ZrCo2Al (Pm-3m)

ZrCo2Al was built from ZrCo2Al (Fm-3m) by rearranging the Al and Zr atoms into a pattern of space group Pm-3m.

Method
VASP relaxed the cell in PBEsol, with PBE PAW potentials (Al, Co, Zr_sv), a 450 eV cutoff, Gaussian smearing of 0.1 eV. That geometry also served for the hybrid HSE06 (our DFT code). A copy was also relaxed with the machine-learned potential MACE-MPA-0.

Computing times, on virtual CPUs of a shared AMD EPYC server
Method | k-points | One run
PBEsol (VASP) | 6×6×6 | not given
MS0 (VASP) | 6×6×6 | not given
r2SCAN (our DFT code) | 6×6×6 | 76 s on 1 CPU
HSE06 (our DFT code) | 6×6×6 | 70 s on 16 CPUs
MACE-MPA-0 | n/a | under 1 s on 1 CPU
PBEsol+DMFT (w2dynamics) | 6×6×6 | not given
One run is the wall time to compute the 16-atom cell from scratch, at fixed geometry with those k-points, plus any analysis of its bands, orbitals and charges, which differs between methods. DMFT's k-points and times are for primitive cells, which can have fewer atoms, and one run covers its bands and all the iterations of its loop.

HSE06 tends to make a metal's bands too wide and its moments too large, so a GGA is often nearer to measurement. Bulk ZrCo2Al (Pm-3m order) was computed with parallel spins. At its relaxed geometry under PBEsol, the lower of two antiparallel starts ends within 15 meV per magnetic atom, so the true order is left open.

Structure
{"space_group": "Pm-3m (No. 221)", "abc_angstrom": [6.006, 6.006, 6.006], "angles": [90, 90, 90], "sites": [["Al", "3c", 0, 0.5, 0.5], ["Zr", "1a", 0, 0, 0], ["Co", "8g", 0.2591, 0.2591, 0.2591], ["Zr", "3d", 0, 0, 0.5], ["Al", "1b", 0.5, 0.5, 0.5]]}

Stability
At 0 K, PBEsol in our DFT code finds no imaginary vibration at the zone centre. In PBEsol another ordering, of space group Fm-3m, lies 108 meV/atom lower.

Properties
Formation energy (eV/atom): PBEsol gives −0.438, MACE-MPA-0 gives −0.419
Spin moment per atom (μB): PBEsol gives 0.22, HSE06 gives 0.39
Volume per atom (Å³): PBEsol gives 13.54, MACE-MPA-0 gives 13.95
Bulk modulus (GPa): MACE-MPA-0 gives 157

It has no band gap in PBEsol, and the states at the Fermi level are mainly Co d. It has none in HSE06 either. Dynamical mean-field theory (PBEsol+DMFT in w2dynamics; U = 7.3 eV and J = 0.88 eV on Co d) describes the paramagnet at 600 K. Such results depend on U and J. The paramagnet is a Fermi liquid. It has a mass enhancement of 1.5 and no large unscreened d moment.

Experiment
A sample of this composition has been made, with a cell that fits Fm-3m (quoted by Kandpal, 2006).